Relaxed structures: Cu2GeSSe2

In Cu2GeSSe2, every Cu atom was replaced by Ag or Au. Each began in the structure of Cu2GeSSe2, and the atoms and the lattice relaxed within its symmetry.

Cu2GeSSe2 (Cmc21), relaxed in LC-ωPBE:
{"group": "Cmc2_1", "cell": {"a": 11.482, "b": 6.615, "c": 6.249}, "sites": [["Cu", "8b", 0.1533, 0.1731, 0.9987], ["Ge", "4a", 0, 0.3339, 0.5109], ["S", "4a", 0, 0.3464, 0.1404], ["Se", "8b", 0.1658, 0.1722, 0.6185]]}

Au2GeSSe2 (Cmc21), relaxed in PBEsol:
{"group": "Cmc2_1", "cell": {"a": 12.989, "b": 8.265, "c": 5.853}, "sites": [["Au", "8b", 0.1261, 0.0025, 0.0887], ["Ge", "4a", 0, 0.367, 0.4329], ["S", "4a", 0, 0.3759, 0.8188], ["Se", "8b", 0.1563, 0.2315, 0.3426]]}

Au2GeSSe2 (Cmc21), relaxed in HSE06 (doubtful: it relaxed to a cell whose proportions differ from the given one's by over 8%):
{"group": "Cmc2_1", "cell": {"a": 14.768, "b": 8.184, "c": 6.056}, "sites": [["Au", "8b", 0.1215, 0.0032, 0.9043], ["Ge", "4a", 0, 0.3633, 0.5755], ["S", "4a", 0, 0.382, 0.2024], ["Se", "8b", 0.14, 0.2314, 0.6496]]}

Au2GeSSe2 (Cmc21), relaxed in LC-ωPBE (doubtful: it relaxed to a cell whose proportions differ from the given one's by over 8%):
{"group": "Cmc2_1", "cell": {"a": 14.227, "b": 8.064, "c": 6.004}, "sites": [["Au", "8b", 0.1224, 0.004, 0.9061], ["Ge", "4a", 0, 0.3649, 0.5727], ["S", "4a", 0, 0.3803, 0.2007], ["Se", "8b", 0.1422, 0.2336, 0.6501]]}
